Relaxed structures: La2Pd4Ga3Si

In La2Pd4Ga3Si, one Ga atom in 9 (4-fold site) was replaced by Zn, Cd or Hg. All runs used one cell of 30 atoms, in which the atoms and the lattice relaxed.

La2Pd4Ga3Si (C222), relaxed in r2SCAN:
{"group": "C222", "cell": {"a": 6.193, "b": 6.248, "c": 9.981}, "sites": [["Ga", "2c", 0, 0.5, 0.5], ["Ga", "4k", 0.25, 0.25, 0.8744], ["La", "4k", 0.25, 0.25, 0.2552], ["Pd", "2a", 0, 0, 0], ["Pd", "2b", 0, 0.5, 0], ["Pd", "4k", 0.25, 0.25, 0.6208], ["Si", "2d", 0, 0, 0.5]]}

La2Pd4Ga3Si (C222), relaxed in PBEsol:
{"group": "C222", "cell": {"a": 6.154, "b": 6.17, "c": 9.909}, "sites": [["Ga", "2c", 0, 0.5, 0.5], ["Ga", "4k", 0.25, 0.25, 0.8727], ["La", "4k", 0.25, 0.25, 0.2546], ["Pd", "2a", 0, 0, 0], ["Pd", "2b", 0, 0.5, 0], ["Pd", "4k", 0.25, 0.25, 0.6208], ["Si", "2d", 0, 0, 0.5]]}

La2Pd4Ga3Si (C222), relaxed in HSE06:
{"group": "C222", "cell": {"a": 6.158, "b": 6.381, "c": 9.855}, "sites": [["Ga", "2c", 0, 0.5, 0.5], ["Ga", "4k", 0.25, 0.25, 0.877], ["La", "4k", 0.25, 0.25, 0.256], ["Pd", "2a", 0, 0, 0], ["Pd", "2b", 0, 0.5, 0], ["Pd", "4k", 0.25, 0.25, 0.6196], ["Si", "2d", 0, 0, 0.5]]}

Zn substituting for Ga (4-fold site) in La2Pd4Ga3Si (C222), 1 in 9, relaxed in r2SCAN:
{"group": "C222", "cell": {"a": 6.167, "b": 18.867, "c": 9.946}, "sites": [["Ga", "4h", 0, 0.1709, 0.5], ["Ga", "4k", 0.25, 0.25, 0.1196], ["Ga", "8l", 0.2493, 0.4185, 0.8717], ["La", "4k", 0.25, 0.25, 0.7492], ["La", "8l", 0.2483, 0.0839, 0.2569], ["Pd", "2a", 0, 0, 0], ["Pd", "2b", 0, 0.5, 0], ["Pd", "4g", 0, 0.164, 0], ["Pd", "4g", 0, 0.3358, 0], ["Pd", "4k", 0.25, 0.25, 0.3735], ["Pd", "8l", 0.2481, 0.0848, 0.617], ["Si", "2d", 0, 0, 0.5], ["Si", "4h", 0, 0.3318, 0.5], ["Zn", "2c", 0, 0.5, 0.5]]}

Zn substituting for Ga (4-fold site) in La2Pd4Ga3Si (C222), 1 in 9, relaxed in PBEsol:
{"group": "C222", "cell": {"a": 6.134, "b": 18.596, "c": 9.882}, "sites": [["Ga", "4h", 0, 0.17, 0.5], ["Ga", "4k", 0.25, 0.25, 0.1224], ["Ga", "8l", 0.2497, 0.4182, 0.8703], ["La", "4k", 0.25, 0.25, 0.749], ["La", "8l", 0.249, 0.0837, 0.2561], ["Pd", "2a", 0, 0, 0], ["Pd", "2b", 0, 0.5, 0], ["Pd", "4g", 0, 0.1645, 0], ["Pd", "4g", 0, 0.3355, 0], ["Pd", "4k", 0.25, 0.25, 0.3746], ["Pd", "8l", 0.248, 0.0846, 0.6177], ["Si", "2d", 0, 0, 0.5], ["Si", "4h", 0, 0.3323, 0.5], ["Zn", "2c", 0, 0.5, 0.5]]}

Zn substituting for Ga (4-fold site) in La2Pd4Ga3Si (C222), 1 in 9, relaxed in HSE06:
{"group": "C222", "cell": {"a": 6.131, "b": 19.247, "c": 9.838}, "sites": [["Ga", "4h", 0, 0.1724, 0.5], ["Ga", "4k", 0.25, 0.25, 0.1146], ["Ga", "8l", 0.2494, 0.4192, 0.8723], ["La", "4k", 0.25, 0.25, 0.75], ["La", "8l", 0.248, 0.0846, 0.2577], ["Pd", "2a", 0, 0, 0], ["Pd", "2b", 0, 0.5, 0], ["Pd", "4g", 0, 0.1625, 0], ["Pd", "4g", 0, 0.3371, 0], ["Pd", "4k", 0.25, 0.25, 0.3719], ["Pd", "8l", 0.2468, 0.0854, 0.6144], ["Si", "2d", 0, 0, 0.5], ["Si", "4h", 0, 0.3307, 0.5], ["Zn", "2c", 0, 0.5, 0.5]]}

Cd substituting for Ga (4-fold site) in La2Pd4Ga3Si (C222), 1 in 9, relaxed in r2SCAN:
{"group": "C222", "cell": {"a": 6.142, "b": 19.189, "c": 9.937}, "sites": [["Cd", "2c", 0, 0.5, 0.5], ["Ga", "4h", 0, 0.1782, 0.5], ["Ga", "4k", 0.25, 0.25, 0.1093], ["Ga", "8l", 0.249, 0.421, 0.8691], ["La", "4k", 0.25, 0.25, 0.7567], ["La", "8l", 0.248, 0.0866, 0.2546], ["Pd", "2a", 0, 0, 0], ["Pd", "2b", 0, 0.5, 0], ["Pd", "4g", 0, 0.1599, 0], ["Pd", "4g", 0, 0.3396, 0], ["Pd", "4k", 0.25, 0.25, 0.3635], ["Pd", "8l", 0.232, 0.09, 0.6158], ["Si", "2d", 0, 0, 0.5], ["Si", "4h", 0, 0.3289, 0.5]]}

Cd substituting for Ga (4-fold site) in La2Pd4Ga3Si (C222), 1 in 9, relaxed in PBEsol:
{"group": "C222", "cell": {"a": 6.076, "b": 19.044, "c": 9.857}, "sites": [["Cd", "2c", 0, 0.5, 0.5], ["Ga", "4h", 0, 0.1791, 0.5], ["Ga", "4k", 0.25, 0.25, 0.1071], ["Ga", "8l", 0.2494, 0.4219, 0.866], ["La", "4k", 0.25, 0.25, 0.7587], ["La", "8l", 0.2493, 0.0868, 0.2544], ["Pd", "2a", 0, 0, 0], ["Pd", "2b", 0, 0.5, 0], ["Pd", "4g", 0, 0.1585, 0], ["Pd", "4g", 0, 0.3412, 0], ["Pd", "4k", 0.25, 0.25, 0.3609], ["Pd", "8l", 0.2311, 0.0904, 0.6143], ["Si", "2d", 0, 0, 0.5], ["Si", "4h", 0, 0.3286, 0.5]]}

Cd substituting for Ga (4-fold site) in La2Pd4Ga3Si (C222), 1 in 9, relaxed in HSE06:
{"group": "C222", "cell": {"a": 6.143, "b": 19.396, "c": 9.855}, "sites": [["Cd", "2c", 0, 0.5, 0.5], ["Ga", "4h", 0, 0.1781, 0.5], ["Ga", "4k", 0.25, 0.25, 0.108], ["Ga", "8l", 0.2487, 0.421, 0.8703], ["La", "4k", 0.25, 0.25, 0.7547], ["La", "8l", 0.2484, 0.087, 0.2552], ["Pd", "2a", 0, 0, 0], ["Pd", "2b", 0, 0.5, 0], ["Pd", "4g", 0, 0.1597, 0], ["Pd", "4g", 0, 0.3394, 0], ["Pd", "4k", 0.25, 0.25, 0.3647], ["Pd", "8l", 0.2312, 0.0898, 0.6146], ["Si", "2d", 0, 0, 0.5], ["Si", "4h", 0, 0.3289, 0.5]]}

Hg substituting for Ga (4-fold site) in La2Pd4Ga3Si (C222), 1 in 9, relaxed in r2SCAN:
{"group": "C222", "cell": {"a": 6.138, "b": 19.268, "c": 9.92}, "sites": [["Ga", "4h", 0, 0.1803, 0.5], ["Ga", "4k", 0.25, 0.25, 0.1064], ["Ga", "8l", 0.2497, 0.0784, 0.8683], ["Hg", "2c", 0, 0.5, 0.5], ["La", "4k", 0.25, 0.25, 0.7592], ["La", "8l", 0.249, 0.4136, 0.2561], ["Pd", "2a", 0, 0, 0], ["Pd", "2b", 0, 0.5, 0], ["Pd", "4g", 0, 0.159, 0], ["Pd", "4g", 0, 0.3408, 0], ["Pd", "4k", 0.25, 0.25, 0.3603], ["Pd", "8l", 0.2279, 0.0916, 0.6143], ["Si", "2d", 0, 0, 0.5], ["Si", "4h", 0, 0.3267, 0.5]]}

Hg substituting for Ga (4-fold site) in La2Pd4Ga3Si (C222), 1 in 9, relaxed in PBEsol:
{"group": "C222", "cell": {"a": 6.064, "b": 19.127, "c": 9.847}, "sites": [["Ga", "4h", 0, 0.1811, 0.5], ["Ga", "4k", 0.25, 0.25, 0.104], ["Ga", "8l", 0.2494, 0.0775, 0.8649], ["Hg", "2c", 0, 0.5, 0.5], ["La", "4k", 0.25, 0.25, 0.7608], ["La", "8l", 0.2479, 0.4134, 0.256], ["Pd", "2a", 0, 0, 0], ["Pd", "2b", 0, 0.5, 0], ["Pd", "4g", 0, 0.1575, 0], ["Pd", "4g", 0, 0.3425, 0], ["Pd", "4k", 0.25, 0.25, 0.3576], ["Pd", "8l", 0.227, 0.0918, 0.6129], ["Si", "2d", 0, 0, 0.5], ["Si", "4h", 0, 0.3269, 0.5]]}

Hg substituting for Ga (4-fold site) in La2Pd4Ga3Si (C222), 1 in 9, relaxed in HSE06:
{"group": "C222", "cell": {"a": 6.131, "b": 19.438, "c": 9.859}, "sites": [["Ga", "4h", 0, 0.1805, 0.5], ["Ga", "4k", 0.25, 0.25, 0.1045], ["Ga", "8l", 0.2497, 0.078, 0.8686], ["Hg", "2c", 0, 0.5, 0.5], ["La", "4k", 0.25, 0.25, 0.7576], ["La", "8l", 0.248, 0.4133, 0.257], ["Pd", "2a", 0, 0, 0], ["Pd", "2b", 0, 0.5, 0], ["Pd", "4g", 0, 0.1584, 0], ["Pd", "4g", 0, 0.341, 0], ["Pd", "4k", 0.25, 0.25, 0.3605], ["Pd", "8l", 0.2266, 0.0914, 0.6127], ["Si", "2d", 0, 0, 0.5], ["Si", "4h", 0, 0.3268, 0.5]]}
